Computed properties of AgAuCuBi (P3m1)

AgAuCuBi was derived from AgAuCuSn (P3m1; itself made from Ag3Sn by substitution) by replacing Sn by Bi.

We optimised the atoms and lattice with plane-wave PBEsol in VASP, keeping the symmetry.

Computing times, on virtual CPUs of a shared server
Method | k-points | One run
PBEsol (VASP) | 14×14×4 | not given
r2SCAN+D3(BJ) (GPAW) | 14×14×4 | 2.9 min on 4 CPUs
One run is the wall time to compute the 4-atom cell from scratch, at fixed geometry with those k-points, plus any analysis of its bands, orbitals and charges, which differs between methods.

A machine-learned potential finds that this structure, once disturbed, distorts and gains at least 147 meV per atom. The density of states is a broadened average over interpolated bands, and can be 20% or more from the value at the Fermi level itself. The Fermi velocity is from interpolated bands, which at times puts it 10 to 20% too low.

Method | Formation energy (eV/atom) | Volume per atom (Å³) | Density of states at E_F (states/eV per atom) | Mean Fermi velocity (10⁵ m/s)
PBEsol | 0.272 | 19.09 | 0.36 | 8.8

It has no band gap in PBEsol. The machine-learned potential PET-MAD-S 1.6 has no result, as its cell changes shape by over a third as it relaxes.

In PBEsol it is unstable against its elements.

data_AgAuCuBi
_symmetry_space_group_name_H-M 'P3m1'
_symmetry_Int_Tables_number 156
_cell_length_a 3.163
_cell_length_b 3.163
_cell_length_c 8.811
_cell_angle_alpha 90
_cell_angle_beta 90
_cell_angle_gamma 120
loop_
_atom_site_label
_atom_site_fract_x
_atom_site_fract_y
_atom_site_fract_z
Cu1 0 0 0.7294
Ag1 0.3333 0.6667 0.5162
Bi1 0.3333 0.6667 0.9809
Au1 0 0 0.2735